Relaxed structures: RuPd3Ge4

Biaxial strain was applied to RuPd3Ge4 in the (001) plane. Positive strain is tensile. Indices refer to the conventional cell of the ordered crystal (Pm). The atoms and the rest of the lattice relaxed, so that the only stress is the imposed one.

RuPd3Ge4 (Pm), +1% biaxial strain in the (001) plane, relaxed in r2SCAN (VASP):
{"group": "Pm", "cell": {"a": 5.861, "b": 3.38, "c": 6.404, "beta": 90.06}, "sites": [["Ge", "1a", 0.1793, 0, 0.6297], ["Ge", "1a", 0.6902, 0, 0.2543], ["Ge", "1b", 0.2991, 0.5, 0.1154], ["Ge", "1b", 0.8176, 0.5, 0.7629], ["Pd", "1a", 0.5028, 0, 0.881], ["Pd", "1b", 0.4991, 0.5, 0.4913], ["Pd", "1b", 0.9977, 0.5, 0.3892], ["Ru", "1a", 0.0001, 0, 0.9998]]}

RuPd3Ge4 (Pm), +1% biaxial strain in the (001) plane, relaxed in PBEsol (GPAW):
{"group": "Pm", "cell": {"a": 5.863, "b": 3.335, "c": 6.361, "beta": 90.04}, "sites": [["Ge", "1a", 0.1799, 0, 0.6298], ["Ge", "1a", 0.6898, 0, 0.2541], ["Ge", "1b", 0.3006, 0.5, 0.1164], ["Ge", "1b", 0.8168, 0.5, 0.7621], ["Pd", "1a", 0.5042, 0, 0.8795], ["Pd", "1b", 0.4971, 0.5, 0.4936], ["Pd", "1b", 0.9962, 0.5, 0.3875], ["Ru", "1a", 0.0011, 0, 0.0006]]}

RuPd3Ge4 (Pm), +2% biaxial strain in the (001) plane, relaxed in r2SCAN (VASP):
{"group": "Pm", "cell": {"a": 5.919, "b": 3.414, "c": 6.342, "beta": 90.07}, "sites": [["Ge", "1a", 0.1789, 0, 0.6285], ["Ge", "1a", 0.6913, 0, 0.2563], ["Ge", "1b", 0.2982, 0.5, 0.1132], ["Ge", "1b", 0.8172, 0.5, 0.7646], ["Pd", "1a", 0.5027, 0, 0.8807], ["Pd", "1b", 0.4995, 0.5, 0.4909], ["Pd", "1b", 0.9979, 0.5, 0.3891], ["Ru", "1a", 0.0001, 0, 0.0003]]}

RuPd3Ge4 (Pm), +2% biaxial strain in the (001) plane, relaxed in PBEsol (GPAW):
{"group": "Pm", "cell": {"a": 5.921, "b": 3.368, "c": 6.298, "beta": 90.04}, "sites": [["Ge", "1a", 0.1798, 0, 0.6286], ["Ge", "1a", 0.6909, 0, 0.256], ["Ge", "1b", 0.2996, 0.5, 0.1142], ["Ge", "1b", 0.8164, 0.5, 0.7637], ["Pd", "1a", 0.5045, 0, 0.8792], ["Pd", "1b", 0.4972, 0.5, 0.4934], ["Pd", "1b", 0.9961, 0.5, 0.3874], ["Ru", "1a", 0.0013, 0, 0.0011]]}

RuPd3Ge4 (Pm), +3% biaxial strain in the (001) plane, relaxed in r2SCAN (VASP):
{"group": "Pm", "cell": {"a": 5.977, "b": 3.447, "c": 6.281, "beta": 90.08}, "sites": [["Ge", "1a", 0.1787, 0, 0.6272], ["Ge", "1a", 0.6924, 0, 0.2581], ["Ge", "1b", 0.2968, 0.5, 0.111], ["Ge", "1b", 0.8169, 0.5, 0.7664], ["Pd", "1a", 0.5026, 0, 0.8807], ["Pd", "1b", 0.5002, 0.5, 0.4905], ["Pd", "1b", 0.9981, 0.5, 0.389], ["Ru", "1a", 0.0001, 0, 0.0007]]}

RuPd3Ge4 (Pm), +3% biaxial strain in the (001) plane, relaxed in PBEsol (GPAW):
{"group": "Pm", "cell": {"a": 5.979, "b": 3.401, "c": 6.235, "beta": 90.05}, "sites": [["Ge", "1a", 0.1799, 0, 0.627], ["Ge", "1a", 0.692, 0, 0.2581], ["Ge", "1b", 0.2984, 0.5, 0.112], ["Ge", "1b", 0.816, 0.5, 0.7655], ["Pd", "1a", 0.5047, 0, 0.8792], ["Pd", "1b", 0.4973, 0.5, 0.4933], ["Pd", "1b", 0.996, 0.5, 0.3871], ["Ru", "1a", 0.0014, 0, 0.0014]]}

RuPd3Ge4 (Pm), +3% biaxial strain in the (001) plane, other dimensions held, relaxed in r2SCAN (VASP):
{"group": "Pm", "cell": {"a": 5.977, "b": 3.447, "c": 6.467, "beta": 90.05}, "sites": [["Ge", "1a", 0.1799, 0, 0.6293], ["Ge", "1a", 0.6938, 0, 0.2556], ["Ge", "1b", 0.2942, 0.5, 0.1125], ["Ge", "1b", 0.8157, 0.5, 0.7652], ["Pd", "1a", 0.5, 0, 0.8822], ["Pd", "1b", 0.0009, 0.5, 0.3909], ["Pd", "1b", 0.5036, 0.5, 0.4884], ["Ru", "1a", 0.9977, 0, 0.9994]]}

RuPd3Ge4 (Pm), +3% biaxial strain in the (001) plane, other dimensions held, relaxed in PBEsol (GPAW):
{"group": "Pm", "cell": {"a": 5.979, "b": 3.401, "c": 6.427, "beta": 90.05}, "sites": [["Ge", "1a", 0.1811, 0, 0.6292], ["Ge", "1a", 0.6932, 0, 0.2555], ["Ge", "1b", 0.296, 0.5, 0.1135], ["Ge", "1b", 0.815, 0.5, 0.7642], ["Pd", "1a", 0.502, 0, 0.8805], ["Pd", "1b", 0.5008, 0.5, 0.4915], ["Pd", "1b", 0.9988, 0.5, 0.3889], ["Ru", "1a", 0.9989, 0, 0.0002]]}
